Relaxed structures: K2PdO2

Films of K2PdO2 with (010) faces were cut to different thicknesses. Each has the bulk's composition, and bare surfaces. The in-plane lattice was held at the bulk's, and all atoms relaxed.

K2PdO2 (Immm), relaxed in LDA (SIESTA):
{"group": "Immm", "cell": {"a": 3.115, "b": 5.173, "c": 9.957}, "sites": [["K", "4i", 0, 0, 0.3303], ["O", "4j", 0, 0.5, 0.3698], ["Pd", "2a", 0, 0, 0]]}

The (010) surface of K2PdO2 (Immm), 5.3 Å film, relaxed in PBEsol (Quantum ESPRESSO):
10
Lattice="10.1574 0 0 0 3.1512 0 0 0 15.6314" pbc="T T F"
K 2.014 1.576 6.328
K 8.143 1.576 6.328
O 3.787 0 6.897
O 6.371 0 6.897
Pd 5.079 1.576 6.957
Pd 0 0 8.675
O 1.292 1.576 8.734
O 8.866 1.576 8.734
K 3.065 0 9.304
K 7.093 0 9.304

The (010) surface of K2PdO2 (Immm), 5.3 Å film, relaxed in LDA (SIESTA):
10
Lattice="9.955 0 0 0 3.1149 0 0 0 15.6314" pbc="T T F"
K 1.946 1.557 6.349
K 8.009 1.557 6.349
O 3.698 0 6.904
O 6.257 0 6.904
Pd 4.977 1.557 6.959
Pd 0 0 8.672
O 1.279 1.557 8.728
O 8.676 1.557 8.728
K 3.032 0 9.282
K 6.923 0 9.282

The (010) surface of K2PdO2 (Immm), 7.9 Å film, relaxed in PBEsol (Quantum ESPRESSO):
15
Lattice="10.1574 0 0 0 3.1512 0 0 0 18.2627" pbc="T T F"
K 1.943 1.576 6.513
K 8.215 1.576 6.513
O 3.77 0 6.557
O 6.388 0 6.557
Pd 5.079 1.576 6.564
Pd 0 0 9.131
K 3.425 0 9.131
K 6.733 0 9.131
O 1.315 1.576 9.131
O 8.842 1.576 9.131
O 3.77 0 11.706
O 6.388 0 11.706
Pd 5.079 1.576 11.699
K 1.943 1.576 11.75
K 8.215 1.576 11.75

The (010) surface of K2PdO2 (Immm), 7.9 Å film, relaxed in LDA (SIESTA):
15
Lattice="9.955 0 0 0 3.1149 0 0 0 18.2627" pbc="T T F"
O 3.683 0 6.598
O 6.272 0 6.598
K 1.878 1.557 6.569
Pd 4.977 1.557 6.604
K 8.077 1.557 6.569
Pd 0 0 9.131
K 3.376 0 9.131
K 6.579 0 9.131
O 1.301 1.557 9.131
O 8.654 1.557 9.131
O 3.683 0 11.665
O 6.272 0 11.665
K 1.878 1.557 11.694
Pd 4.977 1.557 11.659
K 8.077 1.557 11.694

The (010) surface of K2PdO2 (Immm), 10.5 Å film, relaxed in PBEsol (Quantum ESPRESSO):
20
Lattice="10.1574 0 0 0 3.1512 0 0 0 20.8941" pbc="T T F"
K 1.96 1.576 6.458
K 8.198 1.576 6.458
O 3.776 0 6.665
O 6.382 0 6.665
Pd 5.079 1.576 6.684
Pd 0 0 8.959
O 1.314 1.576 8.988
O 8.844 1.576 8.988
K 3.372 0 9.211
K 6.785 0 9.211
K 1.707 1.576 11.683
K 8.451 1.576 11.683
O 3.765 0 11.906
O 6.392 0 11.906
Pd 5.079 1.576 11.935
Pd 0 0 14.21
O 1.303 1.576 14.229
O 8.855 1.576 14.229
K 3.119 0 14.437
K 7.038 0 14.437

The (010) surface of K2PdO2 (Immm), 10.5 Å film, relaxed in LDA (SIESTA):
20
Lattice="9.955 0 0 0 3.1149 0 0 0 20.8941" pbc="T T F"
K 1.895 1.557 6.526
K 8.06 1.557 6.526
O 3.69 0 6.732
O 6.265 0 6.732
Pd 4.977 1.557 6.748
Pd 0 0 8.988
O 1.298 1.557 9.014
O 8.657 1.557 9.014
K 3.319 0 9.241
K 6.636 0 9.241
K 1.659 1.557 11.653
K 8.296 1.557 11.653
O 3.68 0 11.88
O 6.275 0 11.88
Pd 4.977 1.557 11.906
Pd 0 0 14.146
O 1.288 1.557 14.162
O 8.667 1.557 14.162
K 3.082 0 14.368
K 6.873 0 14.368
